Computed properties of HfNbTa2Mo4 (P4/mmm)

HfNbTa2Mo4 was built from TiNbW2Mo4 (P4/mmm; itself made from TiWMo2 by substitution) by replacing Ti by Hf, then replacing W by Ta.

r2SCAN: meta-GGA DFT (VASP), gave the structure
PBEsol: plane-wave DFT (VASP), relaxed for itself
SevenNet-0: machine-learned potential, relaxed for itself

Computing times, on virtual CPUs of a shared Intel Xeon server
Method | k-points | One run
r2SCAN (VASP) | 9×9×6 | not given
r2SCAN (GPAW) | 9×9×6 | 3.8 min on 8 CPUs
PBEsol (VASP) | 9×9×6 | not given
rSCAN (GPAW) | 9×9×6 | 6.7 min on 4 CPUs
SevenNet-0 | n/a | under 1 s on 1 CPU
One run is the wall time to compute the 8-atom cell from scratch, at fixed geometry with those k-points, plus any analysis of its bands, orbitals and charges, which differs between methods.

The density of states is a broadened average over interpolated bands, and can be 20% or more from the value at the Fermi level itself.

The crystal is tetragonal (P4/mmm). Its primitive cell in POSCAR format:
HfNbTa2Mo4
1.0
4.5731 0 0
0 4.5731 0
0 0 6.4948
Hf Nb Mo Ta
1 1 4 2
Direct
0 0 0.5
0.5 0.5 0
0.5 0 0.2454
0.5 0 0.7546
0 0.5 0.7546
0 0.5 0.2454
0 0 0
0.5 0.5 0.5

At 0 K, local-orbital PBEsol in the program CP2K finds no imaginary vibration at the zone centre.

Property | r2SCAN | PBEsol | SevenNet-0
Formation energy (eV/atom) | −0.118 | −0.124 | −0.256
Volume per atom (Å³) | 16.98 | 16.60 | 17.29
Bulk modulus (GPa) | n/a | n/a | 209
Density of states at E_F (states/eV per atom) | 0.95 | 0.90 | n/a
Highest phonon at Γ (cm⁻¹) | n/a | n/a | 172

It has no band gap in r2SCAN. Local-orbital PBEsol in the program CP2K disagrees on the highest TO phonon at Γ, giving 240 cm⁻¹.